Relaxed structures: AuSn8Sb

Biaxial strain was applied to AuSn8Sb in the (001) plane. Positive strain is tensile. Indices refer to the conventional cell of the ordered crystal (C222). The atoms and the rest of the lattice relaxed, so that the only stress is the imposed one.

AuSn8Sb (C222), +0.75% biaxial strain in the (001) plane, relaxed in r2SCAN:
{"group": "C222", "cell": {"a": 6.56, "b": 12.679, "c": 6.68}, "sites": [["Au", "2a", 0, 0, 0], ["Sb", "2c", 0, 0.5, 0.5], ["Sn", "8l", 0.1463, 0.1411, 0.6783], ["Sn", "8l", 0.1807, 0.3632, 0.1407]]}

AuSn8Sb (C222), +1.5% biaxial strain in the (001) plane, relaxed in r2SCAN:
{"group": "C222", "cell": {"a": 6.609, "b": 12.774, "c": 6.631}, "sites": [["Au", "2a", 0, 0, 0], ["Sb", "2c", 0, 0.5, 0.5], ["Sn", "8l", 0.1478, 0.1412, 0.6776], ["Sn", "8l", 0.1823, 0.3631, 0.14]]}

AuSn8Sb (C222), +2.25% biaxial strain in the (001) plane, relaxed in r2SCAN:
{"group": "C222", "cell": {"a": 6.658, "b": 12.868, "c": 6.583}, "sites": [["Au", "2a", 0, 0, 0], ["Sb", "2c", 0, 0.5, 0.5], ["Sn", "8l", 0.1497, 0.141, 0.6768], ["Sn", "8l", 0.1839, 0.3629, 0.1394]]}

AuSn8Sb (C222), +2.25% biaxial strain in the (001) plane, relaxed in PBE:
{"group": "C222", "cell": {"a": 6.819, "b": 12.788, "c": 6.63}, "sites": [["Au", "2a", 0, 0, 0], ["Sb", "2c", 0, 0.5, 0.5], ["Sn", "8l", 0.1449, 0.1407, 0.6812], ["Sn", "8l", 0.1794, 0.3648, 0.1461]]}

AuSn8Sb (C222), +2.25% biaxial strain in the (001) plane, other dimensions held, relaxed in r2SCAN:
{"group": "C222", "cell": {"a": 6.658, "b": 12.868, "c": 6.73}, "sites": [["Au", "2a", 0, 0, 0], ["Sb", "2c", 0, 0.5, 0.5], ["Sn", "8l", 0.1485, 0.1401, 0.6779], ["Sn", "8l", 0.184, 0.3636, 0.1372]]}

AuSn8Sb (C222), +2.25% biaxial strain in the (001) plane, other dimensions held, relaxed in PBE:
{"group": "C222", "cell": {"a": 6.819, "b": 12.788, "c": 6.794}, "sites": [["Au", "2a", 0, 0, 0], ["Sb", "2c", 0, 0.5, 0.5], ["Sn", "8l", 0.143, 0.1397, 0.6831], ["Sn", "8l", 0.1792, 0.3659, 0.1453]]}
